Relaxed structures: ZrO2

Films of ZrO2 with (110) faces were cut to different thicknesses. Each has the bulk's composition, and bare surfaces. The in-plane lattice was held at the bulk's, and all atoms relaxed.

The (110) surface of ZrO2 (I41/amd), 4.2 Å film, relaxed in r2SCAN (VASP):
9
Lattice="5.6776 0 0 -2.8388 5.3553 0 0 0 15.8291" pbc="T T F"
O 1.572 0.702 6.45
O 1.267 4.654 6.45
Zr 1.419 2.678 6.622
Zr 2.839 0 7.915
O 2.839 2.428 7.915
O 0 2.928 7.915
Zr -1.419 2.678 9.207
O 4.106 0.702 9.379
O -1.267 4.654 9.379

The (110) surface of ZrO2 (I41/amd), 5.7 Å film, relaxed in r2SCAN (VASP):
12
Lattice="5.6776 0 0 -2.8388 5.3553 0 0 0 17.2437" pbc="T T F"
O 1.539 0.765 6.322
O 1.3 4.59 6.322
Zr 1.419 2.678 6.849
Zr 2.839 0 7.63
O 2.882 2.225 8.052
O -0.043 3.13 8.052
O 4.215 0.452 9.192
O -1.376 4.903 9.192
Zr -1.419 2.678 9.613
Zr 0 0 10.395
O -0.12 1.912 10.922
O 2.958 3.443 10.922

The (110) surface of ZrO2 (I41/amd), 7.1 Å film, relaxed in r2SCAN (VASP):
15
Lattice="5.6776 0 0 -2.8388 5.3553 0 0 0 18.6582" pbc="T T F"
O 1.528 0.701 6.391
O 1.311 4.654 6.391
Zr 1.419 2.678 6.692
Zr 2.839 0 7.769
O 2.878 2.245 7.898
O -0.039 3.111 7.898
O 4.258 0.541 9.329
Zr -1.419 2.678 9.329
O -1.419 4.815 9.329
O -0.039 2.245 10.76
O 2.878 3.111 10.76
Zr 0 0 10.889
Zr 1.419 2.678 11.966
O 1.311 0.701 12.267
O 1.528 4.654 12.267
